Relaxed structures: Ga4AlP2As3

Biaxial strain was applied to Ga4AlP2As3 in the (0001) plane. Positive strain is tensile. Indices refer to the conventional cell of the ordered crystal (R3m). The atoms and the rest of the lattice relaxed, so that the only stress is the imposed one.

Ga4AlP2As3 (R3m), -1% biaxial strain in the (0001) plane, relaxed in LDA (VASP):
{"group": "Cm", "cell": {"a": 6.711, "b": 3.876, "c": 16.197, "beta": 97.93}, "sites": [["Al", "2a", 0.3001, 0.5, 0.4002], ["As", "2a", 0.0507, 0, 0.1534], ["As", "2a", 0.15, 0.5, 0.9494], ["As", "2a", 0.2484, 0, 0.7454], ["Ga", "2a", 0.001, 0, 0.0025], ["Ga", "2a", 0.0995, 0.5, 0.7984], ["Ga", "2a", 0.1984, 0, 0.5942], ["Ga", "2a", 0.4018, 0, 0.2067], ["P", "2a", 0.3493, 0.5, 0.5471], ["P", "2a", 0.4509, 0, 0.3527]]}

Ga4AlP2As3 (R3m), -0.5% biaxial strain in the (0001) plane, relaxed in LDA (VASP):
{"group": "Cm", "cell": {"a": 6.745, "b": 3.896, "c": 16.16, "beta": 97.99}, "sites": [["Al", "2a", 0.2, 0, 0.6001], ["As", "2a", 0.2515, 0.5, 0.2544], ["As", "2a", 0.35, 0, 0.0504], ["As", "2a", 0.4492, 0.5, 0.8464], ["Ga", "2a", 0.0983, 0.5, 0.7935], ["Ga", "2a", 0.3017, 0.5, 0.4061], ["Ga", "2a", 0.4006, 0, 0.2018], ["Ga", "2a", 0.4991, 0.5, 0.9977], ["P", "2a", 0.049, 0.5, 0.647], ["P", "2a", 0.1506, 0, 0.4527]]}

Ga4AlP2As3 (R3m), +0.5% biaxial strain in the (0001) plane, relaxed in LDA (VASP):
{"group": "Cm", "cell": {"a": 6.813, "b": 3.935, "c": 16.086, "beta": 98.11}, "sites": [["Al", "2a", 0.2002, 0, 0.6005], ["As", "2a", 0.2513, 0.5, 0.2539], ["As", "2a", 0.3499, 0, 0.0499], ["As", "2a", 0.449, 0.5, 0.8459], ["Ga", "2a", 0.0984, 0.5, 0.7939], ["Ga", "2a", 0.3018, 0.5, 0.4065], ["Ga", "2a", 0.4007, 0, 0.2023], ["Ga", "2a", 0.4993, 0.5, 0.9982], ["P", "2a", 0.0489, 0.5, 0.6465], ["P", "2a", 0.1506, 0, 0.4524]]}

Ga4AlP2As3 (R3m), +1% biaxial strain in the (0001) plane, relaxed in LDA (VASP):
{"group": "Cm", "cell": {"a": 6.847, "b": 3.955, "c": 16.051, "beta": 98.17}, "sites": [["Al", "2a", 0.2002, 0, 0.6007], ["As", "2a", 0.2513, 0.5, 0.2537], ["As", "2a", 0.3498, 0, 0.0497], ["As", "2a", 0.4487, 0.5, 0.8457], ["Ga", "2a", 0.0981, 0.5, 0.794], ["Ga", "2a", 0.3021, 0.5, 0.4067], ["Ga", "2a", 0.4009, 0, 0.2025], ["Ga", "2a", 0.4994, 0.5, 0.9984], ["P", "2a", 0.0488, 0.5, 0.6462], ["P", "2a", 0.1507, 0, 0.4523]]}

Ga4AlP2As3 (R3m), +1% biaxial strain in the (0001) plane, other dimensions held, relaxed in LDA (VASP):
{"group": "Cm", "cell": {"a": 6.847, "b": 3.955, "c": 16.125, "beta": 98.12}, "sites": [["Al", "2a", 0.2002, 0, 0.6006], ["As", "2a", 0.2513, 0.5, 0.2538], ["As", "2a", 0.3498, 0, 0.0498], ["As", "2a", 0.4488, 0.5, 0.8458], ["Ga", "2a", 0.0982, 0.5, 0.7939], ["Ga", "2a", 0.302, 0.5, 0.4065], ["Ga", "2a", 0.4008, 0, 0.2024], ["Ga", "2a", 0.4993, 0.5, 0.9983], ["P", "2a", 0.0488, 0.5, 0.6464], ["P", "2a", 0.1507, 0, 0.4524]]}
